Relaxed structures: AlSb

Shear strain was applied to AlSb between [001] and [110]. The strain is the decrease of the right angle between them, in hundredths of a radian. Only the atoms relaxed in the strained cells.

AlSb (F-43m), +1.8% shear strain between [001] and [110], relaxed in PBEsol (Quantum ESPRESSO):
{"group": "Cm", "cell": {"a": 7.475, "b": 4.353, "c": 4.353, "beta": 124.58}, "sites": [["Al", "2a", 0.5, 0.5, 0.002], ["Sb", "2a", 0.25, 0, 0.748]]}

AlSb (F-43m), +1.8% shear strain between [001] and [110], relaxed in PBE (VASP):
{"group": "Cm", "cell": {"a": 7.568, "b": 4.407, "c": 4.407, "beta": 124.58}, "sites": [["Al", "2a", 0.5, 0.5, 0.0018], ["Sb", "2a", 0.25, 0, 0.7482]]}

AlSb (F-43m), +3.6% shear strain between [001] and [110], relaxed in PBEsol (Quantum ESPRESSO):
{"group": "Cm", "cell": {"a": 7.411, "b": 4.353, "c": 4.353, "beta": 123.88}, "sites": [["Al", "2a", 0.4999, 0.5, 0.0038], ["Sb", "2a", 0.2501, 0, 0.7462]]}

AlSb (F-43m), +3.6% shear strain between [001] and [110], relaxed in PBE (VASP):
{"group": "Cm", "cell": {"a": 7.503, "b": 4.407, "c": 4.407, "beta": 123.88}, "sites": [["Al", "2a", 0.4999, 0.5, 0.0036], ["Sb", "2a", 0.2501, 0, 0.7464]]}

AlSb (F-43m), +5.4% shear strain between [001] and [110], relaxed in PBEsol (Quantum ESPRESSO):
{"group": "Cm", "cell": {"a": 7.347, "b": 4.353, "c": 4.354, "beta": 123.19}, "sites": [["Al", "2a", 0.4997, 0.5, 0.0056], ["Sb", "2a", 0.2503, 0, 0.7444]]}

AlSb (F-43m), +5.4% shear strain between [001] and [110], relaxed in PBE (VASP):
{"group": "Cm", "cell": {"a": 7.439, "b": 4.407, "c": 4.408, "beta": 123.19}, "sites": [["Al", "2a", 0.4997, 0.5, 0.0053], ["Sb", "2a", 0.2503, 0, 0.7447]]}
